Relaxed structures: Zn2GaPN4

Films of Zn2GaPN4 with (100) faces were cut to different thicknesses. Each has the bulk's composition, and bare surfaces. The in-plane lattice was held at the bulk's, and all atoms relaxed.

The (100) surface of Zn2GaPN4 (I-4), 4.5 Å film, relaxed in PBEsol:
16
Lattice="4.4583 0 0 0 8.495 0 0 0 17.2087" pbc="T T F"
N 3.27 1.644 6.588
N 0.453 3.718 7.059
Ga 2.383 0.245 7.328
Zn 4.311 5.528 7.453
P 4.294 2.305 7.6
Zn 2.1 3.798 8.054
N 3.191 7.078 8.058
N 0.919 1.168 8.225
N 1.31 5.416 8.984
N 3.496 2.831 9.151
Zn 0.129 8.046 9.155
P 2.394 6.552 9.609
Zn 2.376 1.281 9.756
Ga 4.304 4.493 9.881
N 1.776 7.965 10.149
N 3.418 5.892 10.621

The (100) surface of Zn2GaPN4 (I-4), 4.5 Å film, relaxed in r2SCAN:
16
Lattice="4.4713 0 0 0 8.4798 0 0 0 17.2087" pbc="T T F"
N 3.289 1.638 6.597
N 0.457 3.704 7.054
Ga 2.387 0.247 7.318
Zn 4.34 5.529 7.443
P 4.318 2.298 7.59
Zn 2.106 3.786 8.047
N 3.193 7.072 8.062
N 0.927 1.166 8.214
N 1.309 5.406 8.995
N 3.514 2.832 9.147
Zn 0.13 8.026 9.162
P 2.389 6.537 9.618
Zn 2.367 1.289 9.765
Ga 4.32 4.487 9.891
N 1.779 7.944 10.155
N 3.418 5.878 10.611

The (100) surface of Zn2GaPN4 (I-4), 6.7 Å film, relaxed in PBEsol:
24
Lattice="4.4583 0 0 0 8.495 0 0 0 19.4378" pbc="T T F"
N 3.461 1.341 6.495
N 0.587 3.588 6.58
Zn 4.427 5.394 7.325
P 4.384 2.27 7.385
Zn 2.164 3.927 7.515
Ga 2.444 0.313 7.599
N 0.964 1.23 8.358
N 3.493 3.118 8.592
N 3.134 7.329 8.632
N 1.282 5.431 8.789
Zn 2.229 2.103 9.719
Ga 0 4.29 9.719
P 2.229 6.433 9.719
Zn 0 8.489 9.719
N 3.177 5.431 10.648
N 0.965 3.118 10.846
N 1.324 7.329 10.806
N 3.494 1.23 11.08
Ga 2.014 0.313 11.839
Zn 2.295 3.927 11.922
P 0.074 2.27 12.053
Zn 0.032 5.394 12.112
N 0.997 1.341 12.943
N 3.871 3.588 12.858

The (100) surface of Zn2GaPN4 (I-4), 8.9 Å film, relaxed in PBEsol:
32
Lattice="4.4583 0 0 0 8.495 0 0 0 21.667" pbc="T T F"
N 3.456 1.356 6.529
N 0.494 3.657 6.633
P 4.342 2.322 7.423
Zn 2.118 3.895 7.527
Zn 4.288 5.475 7.478
Ga 2.417 0.311 7.582
N 0.976 1.286 8.378
N 3.143 7.178 8.478
N 3.458 3.12 8.666
N 1.257 5.304 8.839
Zn 4.446 0.005 9.548
P 2.23 6.334 9.641
Zn 2.155 2.165 9.823
Ga 4.442 4.231 9.856
N 1.322 7.39 10.546
N 3.199 5.436 10.67
N 3.488 1.189 10.997
N 0.907 3.142 11.121
Zn 0.074 6.412 11.844
Ga 2.245 8.478 11.81
P 4.458 2.086 12.026
Zn 2.241 4.253 12.119
N 0.972 1.056 12.828
N 3.229 7.368 13.001
N 3.545 2.93 13.189
N 1.253 5.534 13.289
Ga 4.27 4.558 14.084
Zn 0.111 8.143 14.14
Zn 2.4 1.227 14.189
P 2.346 6.57 14.244
N 1.736 7.905 15.034
N 3.232 5.604 15.138

The (100) surface of Zn2GaPN4 (I-4), 8.9 Å film, relaxed in r2SCAN:
32
Lattice="4.4713 0 0 0 8.4798 0 0 0 21.667" pbc="T T F"
N 3.473 1.348 6.54
N 0.499 3.639 6.622
P 4.36 2.315 7.417
Zn 2.131 3.875 7.507
Zn 4.326 5.461 7.457
Ga 2.417 0.306 7.57
N 0.987 1.292 8.367
N 3.14 7.169 8.474
N 3.479 3.121 8.652
N 1.261 5.294 8.843
Zn 4.464 0.009 9.543
P 2.233 6.322 9.636
Zn 2.168 2.172 9.822
Ga 4.454 4.226 9.855
N 1.337 7.378 10.543
N 3.207 5.432 10.659
N 3.5 1.192 11.008
N 0.899 3.138 11.124
Zn 0.067 6.412 11.845
Ga 2.253 8.466 11.812
P 0.002 2.082 12.031
Zn 2.243 4.249 12.124
N 0.975 1.054 12.824
N 3.227 7.36 13.015
N 3.567 2.929 13.193
N 1.248 5.532 13.3
Ga 4.29 4.546 14.097
Zn 2.381 1.221 14.21
Zn 0.105 8.115 14.16
P 2.347 6.555 14.25
N 1.736 7.879 15.045
N 3.234 5.588 15.127

The (100) surface of Zn2GaPN4 (I-4), 11.1 Å film, relaxed in PBEsol:
40
Lattice="4.4583 0 0 0 8.495 0 0 0 23.8961" pbc="T T F"
N 3.449 1.39 6.516
N 0.503 3.677 6.662
P 4.349 2.326 7.427
Zn 4.296 5.495 7.502
Ga 2.428 0.314 7.557
Zn 2.126 3.903 7.561
N 0.973 1.256 8.351
N 3.141 7.197 8.482
N 3.466 3.108 8.685
N 1.271 5.327 8.867
Zn 0.006 8.467 9.548
P 2.233 6.374 9.666
Zn 2.191 2.078 9.795
Ga 4.454 4.234 9.861
N 1.338 7.403 10.614
N 3.242 5.498 10.677
N 3.5 1.072 11.001
N 0.947 3.053 11.027
P 0 2.049 11.948
Zn 2.229 4.295 11.948
Zn 0 6.49 11.948
Ga 2.229 8.474 11.948
N 0.959 1.072 12.895
N 3.512 3.053 12.87
N 1.216 5.498 13.219
N 3.12 7.403 13.282
Ga 0.004 4.234 14.035
Zn 2.267 2.078 14.101
P 2.225 6.374 14.23
Zn 4.452 8.467 14.348
N 3.188 5.327 15.029
N 0.993 3.108 15.211
N 1.317 7.197 15.414
N 3.485 1.256 15.545
Ga 2.03 0.314 16.339
Zn 2.332 3.903 16.336
Zn 0.162 5.495 16.394
P 0.109 2.326 16.47
N 3.956 3.677 17.234
N 1.01 1.39 17.38

The (100) surface of Zn2GaPN4 (I-4), 11.1 Å film, relaxed in r2SCAN:
40
Lattice="4.4713 0 0 0 8.4798 0 0 0 23.8961" pbc="T T F"
N 3.466 1.38 6.523
N 0.508 3.659 6.649
P 4.366 2.319 7.417
Ga 2.427 0.309 7.542
Zn 2.139 3.883 7.537
Zn 4.335 5.482 7.477
N 0.984 1.261 8.338
N 3.14 7.188 8.476
N 3.486 3.108 8.669
N 1.276 5.318 8.867
Zn 0.011 8.454 9.542
P 2.239 6.362 9.658
Zn 2.203 2.083 9.793
Ga 4.468 4.229 9.854
N 1.353 7.389 10.608
N 3.252 5.492 10.663
N 3.511 1.074 11.009
N 0.94 3.049 11.025
P 0 2.048 11.948
Zn 2.236 4.291 11.948
Zn 0 6.481 11.948
Ga 2.236 8.46 11.948
N 0.96 1.074 12.887
N 3.531 3.049 12.871
N 1.22 5.492 13.233
N 3.118 7.389 13.288
Ga 0.003 4.229 14.042
Zn 2.268 2.083 14.103
P 2.233 6.362 14.238
Zn 4.46 8.454 14.354
N 3.195 5.318 15.029
N 0.985 3.108 15.227
N 1.332 7.188 15.42
N 3.488 1.261 15.558
Ga 2.044 0.309 16.354
Zn 2.332 3.883 16.36
Zn 0.136 5.482 16.419
P 0.105 2.319 16.479
N 3.963 3.659 17.247
N 1.006 1.38 17.373
